Relaxed structures: ZrTiH2

One point defect at a time was put into ZrTiH2: Ti vacancy; C interstitial. The perfect cell has 32 atoms. Its lattice was held, and the atoms relaxed.

ZrTiH2 (Pmmm), relaxed in PBEsol:
{"group": "Pmmm", "cell": {"a": 3.025, "b": 3.105, "c": 4.77}, "sites": [["H", "2q", 0, 0, 0.2298], ["Ti", "1b", 0.5, 0, 0], ["Zr", "1g", 0, 0.5, 0.5]]}

A neutral Ti vacancy in ZrTiH2 (Pmmm), 32-atom cell, relaxed in PBEsol:
{"group": "Fmmm", "cell": {"a": 9.54, "b": 12.098, "c": 12.418}, "sites": [["H", "16o", 0.1116, 0.1288, 0.5], ["H", "16o", 0.1123, 0.1111, 0], ["H", "32p", 0.1151, 0.125, 0.2504], ["Ti", "4b", 0, 0, 0.5], ["Ti", "8c", 0, 0.25, 0.25], ["Ti", "8h", 0, 0.2389, 0], ["Ti", "8i", 0, 0, 0.2557], ["Zr", "32p", 0.249, 0.126, 0.1235]]}

A neutral C interstitial in ZrTiH2 (Pmmm), 32-atom cell, relaxed in PBEsol:
{"group": "Fmmm", "cell": {"a": 9.54, "b": 12.098, "c": 12.418}, "sites": [["C", "4a", 0, 0, 0], ["H", "16n", 0.1148, 0, 0.3769], ["H", "16n", 0.1199, 0, 0.1354], ["H", "32p", 0.1142, 0.2477, 0.125], ["Ti", "16m", 0, 0.12, 0.1205], ["Ti", "16m", 0, 0.1268, 0.3776], ["Zr", "8d", 0.25, 0, 0.25], ["Zr", "8e", 0.25, 0.25, 0], ["Zr", "8f", 0.25, 0.25, 0.25], ["Zr", "8g", 0.2441, 0, 0]]}
